Relaxed structures: VHfTaSe6

Sheets with different numbers of (0001) layers were taken from layered VHfTaSe6, stacked as in the bulk. Each sheet stands free in vacuum, and its atoms and in-plane lattice relaxed.

A sheet of VHfTaSe6 (R3), 1 layer, spin-polarized, relaxed in PBE+D3(BJ) (GPAW):
9
Lattice="6.12 0 0 -3.06 5.3 0 0 0 16.2049" pbc="T T F"
Se 4.133 0.039 6.497
Se 1.027 1.701 6.497
Se 4.02 3.56 6.497
V 0 0 8.102
Ta 3.06 1.767 8.102
Hf 0 3.533 8.102
Se 1.987 0.039 9.708
Se 5.093 1.701 9.708
Se 2.1 3.56 9.708

A sheet of VHfTaSe6 (R3), 2 layers, spin-polarized, relaxed in PBE+D3(BJ) (GPAW):
18
Lattice="6.1088 0 0 -3.0544 5.2904 0 0 0 22.2291" pbc="T T F"
Se 4.132 0.043 6.481
Se 1.025 1.691 6.481
Se 4.006 3.557 6.481
V 0 0 8.104
Ta 3.054 1.763 8.096
Hf 0 3.527 8.074
Se 1.988 0.033 9.691
Se 5.086 1.705 9.691
Se 2.089 3.552 9.691
Se 4.018 0.025 12.538
Se 1.067 1.798 12.538
Se 4.078 3.467 12.538
V 3.054 1.763 14.125
Ta 0 3.527 14.133
Hf 0 0 14.154
Se 2.102 0.03 15.748
Se 5.032 1.805 15.748
Se 2.03 3.455 15.748
